Relaxed structures: AgAu2Sn

In AgAu2Sn, every Sn atom was replaced by In or Pb. Each began in the structure of AgAu2Sn, and the atoms and the lattice relaxed within its symmetry.

AgAu2Sn (Cmc21), relaxed in PBEsol (our DFT code):
{"group": "Cmc2_1", "cell": {"a": 3.157, "b": 10.759, "c": 8.958}, "sites": [["Ag", "4a", 0, 0.3669, 0.0071], ["Au", "4a", 0, 0.213, 0.7524], ["Au", "4a", 0, 0.3685, 0.4963], ["Sn", "4a", 0, 0.0446, 0.2443]]}

AgAu2Sn (Cmc21), relaxed in HSE06 (our DFT code):
{"group": "Cmc2_1", "cell": {"a": 3.231, "b": 10.767, "c": 9.098}, "sites": [["Ag", "4a", 0, 0.3671, 0.0093], ["Au", "4a", 0, 0.2138, 0.7549], ["Au", "4a", 0, 0.3668, 0.4962], ["Sn", "4a", 0, 0.0456, 0.2396]]}

AgAu2Sn (Cmc21), relaxed in HISS+SOC (our DFT code):
{"group": "Cmc2_1", "cell": {"a": 3.205, "b": 10.642, "c": 9.151}, "sites": [["Ag", "4a", 0, 0.368, 0.01], ["Au", "4a", 0, 0.2144, 0.7569], ["Au", "4a", 0, 0.3651, 0.4968], ["Sn", "4a", 0, 0.0464, 0.2363]]}

AgAu2Sn (Cmc21), relaxed in WC (SIESTA):
{"group": "Cmc2_1", "cell": {"a": 3.107, "b": 10.767, "c": 9.098}, "sites": [["Ag", "4a", 0, 0.3637, 0.012], ["Au", "4a", 0, 0.2229, 0.7514], ["Au", "4a", 0, 0.3709, 0.4904], ["Sn", "4a", 0, 0.0383, 0.2462]]}

AgAu2In (Cmc21), unstable to distortion according to a learned potential, relaxed in r2SCAN (VASP):
{"group": "Cmc2_1", "cell": {"a": 2.994, "b": 10.668, "c": 9.444}, "sites": [["Ag", "4a", 0, 0.3608, 0.0278], ["Au", "4a", 0, 0.2621, 0.7516], ["Au", "4a", 0, 0.3768, 0.4742], ["In", "4a", 0, 0.0101, 0.2464]]}

AgAu2In (Cmc21), unstable to distortion according to a learned potential, relaxed in HSE06 (our DFT code):
{"group": "Cmc2_1", "cell": {"a": 2.986, "b": 10.918, "c": 9.229}, "sites": [["Ag", "4a", 0, 0.3658, 0.021], ["Au", "4a", 0, 0.2482, 0.7512], ["Au", "4a", 0, 0.3757, 0.4803], ["In", "4a", 0, 0.0202, 0.2475]]}

AgAu2In (Cmc21), unstable to distortion according to a learned potential, relaxed in HISS+SOC (our DFT code):
{"group": "Cmc2_1", "cell": {"a": 2.957, "b": 10.89, "c": 9.186}, "sites": [["Ag", "4a", 0, 0.366, 0.0201], ["Au", "4a", 0, 0.2472, 0.7514], ["Au", "4a", 0, 0.3763, 0.4811], ["In", "4a", 0, 0.0209, 0.2475]]}

AgAu2In (Cmc21), unstable to distortion according to a learned potential, relaxed in WC (SIESTA):
{"group": "Cmc2_1", "cell": {"a": 2.96, "b": 10.678, "c": 9.269}, "sites": [["Ag", "4a", 0, 0.363, 0.0196], ["Au", "4a", 0, 0.245, 0.7511], ["Au", "4a", 0, 0.3749, 0.4819], ["In", "4a", 0, 0.0218, 0.2474]]}

AgAu2Pb (Cmc21), relaxed in r2SCAN (VASP) (doubtful: it relaxed to a cell whose proportions differ from the given one's by over 8%):
{"group": "Cmc2_1", "cell": {"a": 3.787, "b": 10.705, "c": 8.406}, "sites": [["Ag", "4a", 0, 0.3654, 0.026], ["Au", "4a", 0, 0.2143, 0.7536], ["Au", "4a", 0, 0.3681, 0.4795], ["Pb", "4a", 0, 0.057, 0.241]]}

AgAu2Pb (Cmc21), relaxed in TM (VASP):
{"group": "Cmc2_1", "cell": {"a": 3.202, "b": 11.003, "c": 9.038}, "sites": [["Ag", "4a", 0, 0.3646, 0.0185], ["Au", "4a", 0, 0.2307, 0.7508], ["Au", "4a", 0, 0.3652, 0.4832], ["Pb", "4a", 0, 0.0338, 0.2474]]}

AgAu2Pb (Cmc21), relaxed in HSE06 (our DFT code):
{"group": "Cmc2_1", "cell": {"a": 3.491, "b": 10.901, "c": 8.832}, "sites": [["Ag", "4a", 0, 0.3643, 0.0217], ["Au", "4a", 0, 0.2225, 0.7527], ["Au", "4a", 0, 0.3663, 0.4821], ["Pb", "4a", 0, 0.0452, 0.2434]]}

AgAu2Pb (Cmc21), relaxed in HISS+SOC (our DFT code):
{"group": "Cmc2_1", "cell": {"a": 3.359, "b": 10.958, "c": 8.936}, "sites": [["Ag", "4a", 0, 0.3656, 0.0187], ["Au", "4a", 0, 0.223, 0.7537], ["Au", "4a", 0, 0.3632, 0.4853], ["Pb", "4a", 0, 0.0414, 0.2422]]}

AgAu2Pb (Cmc21), relaxed in WC (SIESTA):
{"group": "Cmc2_1", "cell": {"a": 3.224, "b": 10.935, "c": 9.039}, "sites": [["Ag", "4a", 0, 0.3615, 0.0183], ["Au", "4a", 0, 0.2274, 0.751], ["Au", "4a", 0, 0.3668, 0.4835], ["Pb", "4a", 0, 0.0372, 0.2473]]}

AgAu2Pb (Cmc21), held on the lattice of AgAu2Sn, relaxed in PBEsol (our DFT code):
{"group": "Cmc2_1", "cell": {"a": 3.157, "b": 10.76, "c": 8.958}, "sites": [["Ag", "4a", 0, 0.3651, 0.0177], ["Au", "4a", 0, 0.2291, 0.7506], ["Au", "4a", 0, 0.3663, 0.4838], ["Pb", "4a", 0, 0.0355, 0.2479]]}

AgAu2Pb (Cmc21), held on the lattice of AgAu2Sn, relaxed in r2SCAN (VASP):
{"group": "Cmc2_1", "cell": {"a": 3.373, "b": 10.689, "c": 8.897}, "sites": [["Ag", "4a", 0, 0.3638, 0.0193], ["Au", "4a", 0, 0.223, 0.7518], ["Au", "4a", 0, 0.3673, 0.4837], ["Pb", "4a", 0, 0.0434, 0.2452]]}

AgAu2Pb (Cmc21), held on the lattice of AgAu2Sn, relaxed in HSE06 (our DFT code):
{"group": "Cmc2_1", "cell": {"a": 3.232, "b": 10.764, "c": 9.102}, "sites": [["Ag", "4a", 0, 0.3643, 0.0196], ["Au", "4a", 0, 0.2311, 0.7517], ["Au", "4a", 0, 0.3665, 0.4826], ["Pb", "4a", 0, 0.0352, 0.2461]]}

AgAu2Pb (Cmc21), held on the lattice of AgAu2Sn, relaxed in HISS+SOC (our DFT code):
{"group": "Cmc2_1", "cell": {"a": 3.205, "b": 10.647, "c": 9.149}, "sites": [["Ag", "4a", 0, 0.3655, 0.0188], ["Au", "4a", 0, 0.2293, 0.7532], ["Au", "4a", 0, 0.3642, 0.4842], ["Pb", "4a", 0, 0.0365, 0.2438]]}

AgAu2Pb (Cmc21), held on the lattice of AgAu2Sn, relaxed in WC (SIESTA):
{"group": "Cmc2_1", "cell": {"a": 3.107, "b": 10.767, "c": 9.098}, "sites": [["Ag", "4a", 0, 0.3626, 0.0174], ["Au", "4a", 0, 0.2305, 0.7505], ["Au", "4a", 0, 0.3678, 0.4839], ["Pb", "4a", 0, 0.034, 0.2483]]}
